Relaxed structures: Ti2Te3

In Ti2Te3, one Te atom in 18 was replaced by P, As or I. All runs used one cell of 30 atoms, in which the atoms and the lattice relaxed.

P substituting for Te in Ti2Te3 (R-3), 1 in 18, relaxed in r2SCAN:
30
Lattice="3.3734 5.8647 -0.0275 3.3741 -5.8651 -0.0162 0.1244 0.0185 -18.952" pbc="T T T"
Ti 0.155 0.015 -18.94
Te 2.378 -3.846 -17.415
Te 2.485 0.025 -17.429
Te 2.391 3.859 -17.435
Ti 0.179 0 -15.887
Ti 3.556 -1.923 -15.771
Ti 3.544 1.972 -15.667
Te 1.334 -1.889 -14.103
Te 4.728 -0.019 -14.13
Te 1.247 1.96 -14.135
Ti 3.608 1.974 -12.514
Te 5.593 -1.91 -11.148
Te 2.234 -0.022 -11.128
P 5.583 2 -11.008
Ti 6.628 0.252 -9.647
Ti 3.552 1.981 -9.64
Ti 3.258 -2.16 -9.493
Te 4.498 0 -7.939
Te 1.212 1.917 -7.884
Te 4.412 4 -7.929
Ti 3.361 -1.971 -6.38
Te 5.599 1.881 -4.877
Te 2.21 0.043 -4.829
Te 2.319 3.91 -4.833
Ti 3.384 -1.96 -3.326
Ti 3.39 1.945 -3.196
Ti 6.752 -0.006 -3.086
Te 1.187 -2.012 -1.529
Te 4.45 -0.017 -1.548
Te 1.168 2.011 -1.534

P substituting for Te in Ti2Te3 (R-3), 1 in 18, relaxed in PBEsol:
30
Lattice="3.2942 5.7272 -0.0258 3.2908 -5.7252 -0.0149 0.1147 0.0177 -18.7009" pbc="T T T"
Ti 0.141 0.014 -18.688
Te 2.286 -3.733 -17.22
Te 2.445 0.033 -17.234
Te 2.314 3.741 -17.24
Ti 0.167 -0.002 -15.669
Ti 3.456 -1.882 -15.561
Ti 3.44 1.929 -15.455
Te 4.46 -3.819 -13.91
Te 1.301 -1.813 -13.87
Te 4.624 -0.042 -13.902
Ti 3.507 1.926 -12.372
Te 5.435 -1.835 -11.043
Te 2.178 -0.058 -11.023
P 5.479 1.956 -10.906
Ti 6.497 0.225 -9.506
Ti 3.458 1.943 -9.521
Ti 3.194 -2.094 -9.357
Te 4.396 0.03 -7.795
Te 4.272 3.909 -7.787
Te 1.22 1.853 -7.741
Ti 3.279 -1.922 -6.298
Te 5.453 1.809 -4.854
Te 2.137 0.065 -4.803
Te 2.292 3.829 -4.808
Ti 3.3 -1.918 -3.272
Ti 3.305 1.901 -3.152
Ti 6.589 0.001 -3.049
Te 4.439 -3.732 -1.484
Te 1.175 -1.986 -1.467
Te 4.31 -0.022 -1.487

P substituting for Te in Ti2Te3 (R-3), 1 in 18, relaxed in HSE06:
30
Lattice="3.3507 5.8194 -0.0272 3.3504 -5.8192 -0.0138 0.1172 0.022 -18.7473" pbc="T T T"
Ti 0.147 0.016 -18.739
Te 2.474 0.033 -17.258
Te 2.361 3.815 -17.263
Te 2.341 -3.801 -17.245
Ti 0.168 0.004 -15.751
Ti 3.517 -1.905 -15.607
Ti 3.516 1.962 -15.478
Te 4.696 -0.028 -13.975
Te 1.217 1.946 -13.976
Te 1.32 -1.855 -13.947
Ti 3.575 1.961 -12.385
Te 5.547 -1.882 -11.022
Te 2.214 -0.031 -11.002
P 5.549 2.019 -10.906
Ti 3.531 1.958 -9.553
Ti 6.572 0.287 -9.54
Ti 3.248 -2.157 -9.358
Te 4.469 0.012 -7.834
Te 1.219 1.885 -7.772
Te 4.371 3.98 -7.841
Ti 3.34 -1.962 -6.294
Te 2.181 0.053 -4.785
Te 5.552 1.848 -4.831
Te 2.321 3.878 -4.792
Ti 3.364 -1.944 -3.316
Ti 3.368 1.927 -3.159
Ti 6.7 -0.009 -3.022
Te 4.514 -3.812 -1.521
Te 1.188 -2.01 -1.5
Te 4.402 -0.021 -1.515

As substituting for Te in Ti2Te3 (R-3), 1 in 18, relaxed in r2SCAN:
30
Lattice="3.3806 5.8671 -0.0193 3.3819 -5.8679 -0.0107 0.0852 0.0141 -18.9619" pbc="T T T"
Ti 0.105 0.012 -18.952
Te 2.327 -3.851 -17.425
Te 2.435 0.022 -17.437
Te 2.343 3.858 -17.44
Ti 0.124 0.002 -15.903
Ti 3.507 -1.932 -15.783
Ti 3.493 1.966 -15.668
Te 4.567 -3.91 -14.15
Te 1.279 -1.89 -14.126
Te 4.68 -0.029 -14.142
Ti 3.545 1.97 -12.559
Te 5.604 -1.908 -11.144
Te 2.238 -0.035 -11.131
As 5.64 1.987 -11.064
Ti 6.678 0.182 -9.602
Ti 3.517 1.972 -9.641
Ti 3.303 -2.097 -9.452
Te 4.513 0.017 -7.913
Te 1.208 1.917 -7.876
Te 4.427 3.974 -7.91
Ti 3.37 -1.967 -6.362
Te 5.609 1.884 -4.856
Te 2.21 0.046 -4.821
Te 2.32 3.914 -4.825
Ti 3.386 -1.958 -3.318
Ti 3.392 1.947 -3.186
Ti 6.761 -0.005 -3.068
Te 4.544 -3.854 -1.542
Te 1.181 -2.011 -1.527
Te 4.452 -0.016 -1.537

As substituting for Te in Ti2Te3 (R-3), 1 in 18, relaxed in PBEsol:
30
Lattice="3.3004 5.7271 -0.0171 3.2985 -5.726 -0.0091 0.0735 0.013 -18.7217" pbc="T T T"
Ti 0.089 0.011 -18.711
Te 2.393 0.027 -17.253
Te 2.264 3.739 -17.256
Te 2.233 -3.737 -17.242
Ti 0.109 0.003 -15.694
Ti 3.406 -1.893 -15.583
Ti 3.387 1.922 -15.47
Te 4.404 -3.823 -13.916
Te 1.243 -1.815 -13.903
Te 4.573 -0.051 -13.924
Ti 3.444 1.921 -12.417
As 2.232 -3.785 -10.953
Te 5.444 -1.834 -11.043
Te 2.178 -0.071 -11.032
Ti 6.541 0.156 -9.465
Ti 3.417 1.93 -9.52
Ti 3.236 -2.034 -9.326
Te 4.412 0.049 -7.772
Te 4.289 3.875 -7.769
Te 1.209 1.85 -7.735
Ti 3.289 -1.918 -6.283
Te 2.138 0.068 -4.799
Te 5.463 1.812 -4.832
Te 2.294 3.832 -4.802
Ti 3.303 -1.914 -3.265
Ti 3.306 1.903 -3.143
Ti 6.599 0.001 -3.033
Te 4.441 -3.73 -1.476
Te 1.171 -1.984 -1.466
Te 4.313 -0.02 -1.477

As substituting for Te in Ti2Te3 (R-3), 1 in 18, relaxed in HSE06:
30
Lattice="3.3556 5.8205 -0.0198 3.3574 -5.8216 -0.0088 0.0818 0.018 -18.7602" pbc="T T T"
Ti 0.1 0.014 -18.752
Te 2.294 -3.806 -17.255
Te 2.427 0.028 -17.267
Te 2.316 3.815 -17.271
Ti 0.117 0.007 -15.767
Ti 3.475 -1.915 -15.62
Ti 3.462 1.954 -15.478
Te 4.512 -3.878 -13.986
Te 1.27 -1.856 -13.971
Te 4.651 -0.037 -13.986
Ti 3.515 1.958 -12.433
Te 5.557 -1.884 -11.025
Te 2.217 -0.044 -11.015
As 2.265 -3.835 -10.947
Ti 3.503 1.948 -9.564
Ti 6.617 0.203 -9.501
Ti 3.287 -2.073 -9.31
Te 4.486 0.033 -7.806
Te 1.215 1.891 -7.778
Te 4.38 3.948 -7.82
Ti 3.344 -1.957 -6.287
Te 2.181 0.056 -4.78
Te 5.561 1.852 -4.812
Te 2.318 3.882 -4.785
Ti 3.363 -1.94 -3.308
Ti 3.366 1.929 -3.15
Ti 6.708 -0.01 -3.007
Te 4.514 -3.811 -1.513
Te 1.183 -2.009 -1.497
Te 4.402 -0.019 -1.506

I substituting for Te in Ti2Te3 (R-3), 1 in 18, relaxed in r2SCAN:
30
Lattice="3.3969 5.9 0.0142 3.403 -5.9036 -0.0024 -0.0334 -0.0272 -19.0554" pbc="T T T"
Te 2.293 -0.019 -17.53
Te 5.59 1.987 -17.522
Te 2.204 3.849 -17.526
Ti 6.758 -0.032 -16.016
Ti 3.36 -1.998 -15.896
Ti 3.352 1.939 -15.753
Te 4.42 -3.977 -14.257
Te 1.116 -1.938 -14.256
Te 4.529 -0.081 -14.248
Ti 3.321 1.933 -12.773
Te 5.625 -1.928 -11.197
Te 2.237 -0.106 -11.196
I 2.279 -3.953 -11.11
Ti 3.177 1.938 -9.601
Ti 0.087 -0.173 -9.488
Ti 3.516 -1.843 -9.364
Te 1.101 1.894 -7.862
Te 4.498 3.851 -7.863
Te 4.584 0.105 -7.849
Ti 3.417 -1.949 -6.335
Te 2.238 0.056 -4.813
Te 5.654 1.916 -4.787
Te 2.336 3.951 -4.806
Ti 3.402 -1.966 -3.293
Ti 3.402 1.978 -3.162
Ti 0.013 0.008 -3.043
Te 4.561 -3.871 -1.527
Te 1.176 -2.012 -1.53
Te 4.473 -0.007 -1.528
Ti 3.401 -5.9 -0.009

I substituting for Te in Ti2Te3 (R-3), 1 in 18, relaxed in PBEsol:
30
Lattice="3.3164 5.7648 0.0106 3.3213 -5.7676 -0.0049 -0.0161 -0.0253 -18.7741" pbc="T T T"
Te 2.293 -0.008 -17.314
Te 5.459 1.967 -17.31
Te 2.163 3.731 -17.31
Ti 3.3 5.734 -15.775
Ti 3.301 -1.946 -15.658
Ti 3.298 1.898 -15.53
Te 4.313 -3.892 -14.016
Te 1.119 -1.865 -14.002
Te 4.465 -0.094 -13.998
Ti 3.267 1.891 -12.552
Te 5.466 -1.859 -11.084
Te 2.171 -0.13 -11.077
I 2.261 -3.851 -10.956
Ti 3.123 1.893 -9.482
Ti 3.383 5.606 -9.349
Ti 3.419 -1.809 -9.233
Te 4.482 0.131 -7.703
Te 1.096 1.826 -7.712
Te 4.357 3.757 -7.713
Ti 3.334 -1.905 -6.249
Te 2.162 0.078 -4.787
Te 5.511 1.843 -4.763
Te 2.313 3.867 -4.78
Ti 3.324 -1.919 -3.244
Ti 3.325 1.929 -3.12
Ti 0.011 0.007 -3.003
Te 4.463 -3.752 -1.468
Te 1.171 -1.989 -1.468
Te 4.336 -0.014 -1.467
Ti 0.004 0.002 -0.007

I substituting for Te in Ti2Te3 (R-3), 1 in 18, relaxed in HSE06:
30
Lattice="3.3588 5.8548 0.0156 3.3854 -5.8701 -0.0165 0.0022 -0.052 -18.91" pbc="T T T"
Te 2.318 -0.044 -17.423
Te 5.565 1.959 -17.417
Te 2.205 3.786 -17.407
Ti 6.733 -0.054 -15.949
Ti 3.371 -2.003 -15.795
Ti 3.355 1.881 -15.612
Te 4.403 -3.976 -14.162
Te 1.147 -1.934 -14.169
Te 4.551 -0.126 -14.15
Ti 3.33 1.897 -12.75
Te 2.289 -0.208 -11.209
I 2.274 -3.954 -11.016
Te 2.275 3.904 -11.045
Ti 3.029 1.758 -9.513
Ti 0.294 -0.022 -9.42
Ti 3.513 -1.895 -9.281
Te 4.566 0.071 -7.809
Te 4.463 3.788 -7.848
Te 1.109 1.884 -7.691
Ti 3.374 -1.932 -6.269
Te 2.197 0.076 -4.781
Te 5.577 1.887 -4.754
Te 2.314 3.939 -4.763
Ti 3.364 -1.953 -3.3
Ti 3.351 1.974 -3.133
Ti 3.391 -5.849 -3
Te 4.525 -3.827 -1.509
Te 1.167 -2 -1.507
Te 4.41 -0.006 -1.514
Ti 6.732 -0.004 -0.011
